Relaxed structures: PdP2O6

A uniaxial stress strained PdP2O6 along [100]. Positive strain is tensile. The atoms and the rest of the lattice relaxed, so that the only stress is the imposed one.

PdP2O6 (Pmna), relaxed in HSE06:
{"group": "Pmna", "cell": {"a": 12.443, "b": 4.707, "c": 4.375}, "sites": [["O", "4g", 0.25, 0.3661, 0.25], ["O", "8i", 0.1133, 0.264, 0.8469], ["P", "4f", 0.1724, 0.5, 0], ["Pd", "2a", 0, 0, 0]]}

PdP2O6 (Pmna), relaxed in PBEsol:
{"group": "Pmna", "cell": {"a": 12.407, "b": 4.595, "c": 4.337}, "sites": [["O", "4g", 0.25, 0.3533, 0.25], ["O", "8i", 0.113, 0.2615, 0.831], ["P", "4f", 0.1718, 0.5, 0], ["Pd", "2a", 0, 0, 0]]}

PdP2O6 (Pmna), -1.5% uniaxial strain along [100], relaxed in HSE06:
{"group": "Pmna", "cell": {"a": 12.256, "b": 4.75, "c": 4.403}, "sites": [["O", "4g", 0.25, 0.3664, 0.25], ["O", "8i", 0.1132, 0.2651, 0.8474], ["P", "4f", 0.1722, 0.5, 0], ["Pd", "2a", 0, 0, 0]]}

PdP2O6 (Pmna), -1.5% uniaxial strain along [100], relaxed in PBEsol:
{"group": "Pmna", "cell": {"a": 12.221, "b": 4.641, "c": 4.367}, "sites": [["O", "4g", 0.25, 0.3538, 0.25], ["O", "8i", 0.1129, 0.2627, 0.8317], ["P", "4f", 0.1717, 0.5, 0], ["Pd", "2a", 0, 0, 0]]}

PdP2O6 (Pmna), -1.5% uniaxial strain along [100], relaxed in r2SCAN:
{"group": "Pmna", "cell": {"a": 12.307, "b": 4.632, "c": 4.302}, "sites": [["O", "4g", 0.25, 0.3533, 0.25], ["O", "8i", 0.1133, 0.2654, 0.8298], ["P", "4f", 0.172, 0.5, 0], ["Pd", "2a", 0, 0, 0]]}

PdP2O6 (Pmna), +1.5% uniaxial strain along [100], relaxed in HSE06:
{"group": "Pmna", "cell": {"a": 12.629, "b": 4.662, "c": 4.347}, "sites": [["O", "4g", 0.25, 0.3656, 0.25], ["O", "8i", 0.1135, 0.2628, 0.8463], ["P", "4f", 0.1725, 0.5, 0], ["Pd", "2a", 0, 0, 0]]}

PdP2O6 (Pmna), +1.5% uniaxial strain along [100], relaxed in PBEsol:
{"group": "Pmna", "cell": {"a": 12.593, "b": 4.549, "c": 4.308}, "sites": [["O", "4g", 0.25, 0.3527, 0.25], ["O", "8i", 0.1132, 0.2603, 0.8303], ["P", "4f", 0.1719, 0.5, 0], ["Pd", "2a", 0, 0, 0]]}

PdP2O6 (Pmna), +1.5% uniaxial strain along [100], relaxed in r2SCAN:
{"group": "Pmna", "cell": {"a": 12.682, "b": 4.535, "c": 4.242}, "sites": [["O", "4g", 0.25, 0.3515, 0.25], ["O", "8i", 0.1137, 0.2629, 0.8279], ["P", "4f", 0.1723, 0.5, 0], ["Pd", "2a", 0, 0, 0]]}

PdP2O6 (Pmna), +3% uniaxial strain along [100], relaxed in HSE06:
{"group": "Pmna", "cell": {"a": 12.816, "b": 4.616, "c": 4.319}, "sites": [["O", "4g", 0.25, 0.3649, 0.25], ["O", "8i", 0.1137, 0.2616, 0.8456], ["P", "4f", 0.1727, 0.5, 0], ["Pd", "2a", 0, 0, 0]]}

PdP2O6 (Pmna), +3% uniaxial strain along [100], relaxed in PBEsol:
{"group": "Pmna", "cell": {"a": 12.779, "b": 4.502, "c": 4.279}, "sites": [["O", "4g", 0.25, 0.3518, 0.25], ["O", "8i", 0.1134, 0.259, 0.8295], ["P", "4f", 0.1721, 0.5, 0], ["Pd", "2a", 0, 0, 0]]}

PdP2O6 (Pmna), +3% uniaxial strain along [100], relaxed in r2SCAN:
{"group": "Pmna", "cell": {"a": 12.869, "b": 4.487, "c": 4.214}, "sites": [["O", "4g", 0.25, 0.3505, 0.25], ["O", "8i", 0.1139, 0.2616, 0.827], ["P", "4f", 0.1725, 0.5, 0], ["Pd", "2a", 0, 0, 0]]}

PdP2O6 (Pmna), +3% uniaxial strain along [100], other dimensions held, relaxed in HSE06:
{"group": "Pmna", "cell": {"a": 12.816, "b": 4.706, "c": 4.375}, "sites": [["O", "4g", 0.25, 0.3728, 0.25], ["O", "8i", 0.1137, 0.262, 0.855], ["P", "4f", 0.1726, 0.5, 0], ["Pd", "2a", 0, 0, 0]]}

PdP2O6 (Pmna), +3% uniaxial strain along [100], other dimensions held, relaxed in PBEsol:
{"group": "Pmna", "cell": {"a": 12.779, "b": 4.595, "c": 4.337}, "sites": [["O", "4g", 0.25, 0.36, 0.25], ["O", "8i", 0.1134, 0.2594, 0.8389], ["P", "4f", 0.172, 0.5, 0], ["Pd", "2a", 0, 0, 0]]}

PdP2O6 (Pmna), +3% uniaxial strain along [100], other dimensions held, relaxed in r2SCAN:
{"group": "Pmna", "cell": {"a": 12.869, "b": 4.583, "c": 4.272}, "sites": [["O", "4g", 0.25, 0.3586, 0.25], ["O", "8i", 0.114, 0.262, 0.8365], ["P", "4f", 0.1725, 0.5, 0], ["Pd", "2a", 0, 0, 0]]}
